Relaxed structures: LiInP

In LiInP, every P atom was replaced by As or Sb. Each began in the structure of LiInP, and the atoms and the lattice relaxed within its symmetry.

LiInP (P-3m1), relaxed in r2SCAN (VASP):
{"group": "P-3m1", "cell": {"a": 4.07, "c": 8.755}, "sites": [["In", "2c", 0, 0, 0.3406], ["Li", "2d", "1/3", "2/3", 0.0923], ["P", "2d", "1/3", "2/3", 0.7961]]}

LiInP (P-3m1), relaxed in PBEsol (VASP):
{"group": "P-3m1", "cell": {"a": 4.049, "c": 8.711}, "sites": [["In", "2c", 0, 0, 0.3407], ["Li", "2d", "1/3", "2/3", 0.0918], ["P", "2d", "1/3", "2/3", 0.7963]]}

LiInP (P-3m1), relaxed in PBEsol+D3(BJ) (GPAW):
{"group": "P-3m1", "cell": {"a": 3.998, "c": 8.605}, "sites": [["In", "2c", 0, 0, 0.3412], ["Li", "2d", "1/3", "2/3", 0.0918], ["P", "2d", "1/3", "2/3", 0.7969]]}

LiInP (P-3m1), relaxed in B1WC (VASP):
{"group": "P-3m1", "cell": {"a": 4.031, "c": 8.697}, "sites": [["In", "2c", 0, 0, 0.3412], ["Li", "2d", "1/3", "2/3", 0.0917], ["P", "2d", "1/3", "2/3", 0.795]]}

LiInP (P-3m1), relaxed in HSE06 (VASP):
{"group": "P-3m1", "cell": {"a": 4.063, "c": 8.749}, "sites": [["In", "2c", 0, 0, 0.3401], ["Li", "2d", "1/3", "2/3", 0.0908], ["P", "2d", "1/3", "2/3", 0.7957]]}

LiInAs (P-3m1), relaxed in PBEsol (VASP):
{"group": "P-3m1", "cell": {"a": 4.197, "c": 8.872}, "sites": [["As", "2d", "1/3", "2/3", 0.7947], ["In", "2c", 0, 0, 0.3435], ["Li", "2d", "1/3", "2/3", 0.0941]]}

LiInAs (P-3m1), relaxed in PBEsol+D3(BJ) (GPAW):
{"group": "P-3m1", "cell": {"a": 4.136, "c": 8.755}, "sites": [["As", "2d", "1/3", "2/3", 0.7956], ["In", "2c", 0, 0, 0.3439], ["Li", "2d", "1/3", "2/3", 0.0936]]}

LiInAs (P-3m1), relaxed in B1WC (VASP):
{"group": "P-3m1", "cell": {"a": 4.168, "c": 8.862}, "sites": [["As", "2d", "1/3", "2/3", 0.7934], ["In", "2c", 0, 0, 0.3441], ["Li", "2d", "1/3", "2/3", 0.0927]]}

LiInAs (P-3m1), relaxed in HSE06 (VASP):
{"group": "P-3m1", "cell": {"a": 4.204, "c": 8.915}, "sites": [["As", "2d", "1/3", "2/3", 0.7944], ["In", "2c", 0, 0, 0.3431], ["Li", "2d", "1/3", "2/3", 0.0928]]}

LiInSb (P-3m1), relaxed in PBEsol (VASP):
{"group": "P-3m1", "cell": {"a": 4.528, "c": 9.196}, "sites": [["In", "2c", 0, 0, 0.349], ["Li", "2d", "1/3", "2/3", 0.0948], ["Sb", "2d", "1/3", "2/3", 0.7865]]}

LiInSb (P-3m1), relaxed in PBEsol+D3(BJ) (GPAW):
{"group": "P-3m1", "cell": {"a": 4.451, "c": 9.045}, "sites": [["In", "2c", 0, 0, 0.349], ["Li", "2d", "1/3", "2/3", 0.0952], ["Sb", "2d", "1/3", "2/3", 0.788]]}

LiInSb (P-3m1), relaxed in SCAN+rVV10 (VASP):
{"group": "P-3m1", "cell": {"a": 4.525, "c": 9.195}, "sites": [["In", "2c", 0, 0, 0.3493], ["Li", "2d", "1/3", "2/3", 0.0925], ["Sb", "2d", "1/3", "2/3", 0.7847]]}

LiInSb (P-3m1), relaxed in B1WC (VASP):
{"group": "P-3m1", "cell": {"a": 4.528, "c": 9.118}, "sites": [["In", "2c", 0, 0, 0.3482], ["Li", "2d", "1/3", "2/3", 0.0953], ["Sb", "2d", "1/3", "2/3", 0.7846]]}

LiInSb (P-3m1), relaxed in HSE06 (VASP):
{"group": "P-3m1", "cell": {"a": 4.534, "c": 9.281}, "sites": [["In", "2c", 0, 0, 0.3491], ["Li", "2d", "1/3", "2/3", 0.0909], ["Sb", "2d", "1/3", "2/3", 0.7859]]}

LiInAs (P-3m1), held on the lattice of LiInP, relaxed in r2SCAN (VASP):
{"group": "P-3m1", "cell": {"a": 4.07, "c": 8.754}, "sites": [["As", "2d", "1/3", "2/3", 0.7985], ["In", "2c", 0, 0, 0.344], ["Li", "2d", "1/3", "2/3", 0.0915]]}

LiInAs (P-3m1), held on the lattice of LiInP, relaxed in PBEsol (VASP):
{"group": "P-3m1", "cell": {"a": 4.049, "c": 8.711}, "sites": [["As", "2d", "1/3", "2/3", 0.7991], ["In", "2c", 0, 0, 0.3444], ["Li", "2d", "1/3", "2/3", 0.093]]}

LiInAs (P-3m1), held on the lattice of LiInP, relaxed in PBEsol+D3(BJ) (GPAW):
{"group": "P-3m1", "cell": {"a": 3.997, "c": 8.609}, "sites": [["As", "2d", "1/3", "2/3", 0.7996], ["In", "2c", 0, 0, 0.3448], ["Li", "2d", "1/3", "2/3", 0.0926]]}

LiInAs (P-3m1), held on the lattice of LiInP, relaxed in SCAN+rVV10 (VASP):
{"group": "P-3m1", "cell": {"a": 4.052, "c": 8.715}, "sites": [["As", "2d", "1/3", "2/3", 0.7983], ["In", "2c", 0, 0, 0.3447], ["Li", "2d", "1/3", "2/3", 0.0908]]}

LiInAs (P-3m1), held on the lattice of LiInP, relaxed in B1WC (VASP):
{"group": "P-3m1", "cell": {"a": 4.03, "c": 8.701}, "sites": [["As", "2d", "1/3", "2/3", 0.7977], ["In", "2c", 0, 0, 0.3447], ["Li", "2d", "1/3", "2/3", 0.0916]]}

LiInAs (P-3m1), held on the lattice of LiInP, relaxed in HSE06 (VASP):
{"group": "P-3m1", "cell": {"a": 4.062, "c": 8.753}, "sites": [["As", "2d", "1/3", "2/3", 0.7986], ["In", "2c", 0, 0, 0.3439], ["Li", "2d", "1/3", "2/3", 0.0917]]}
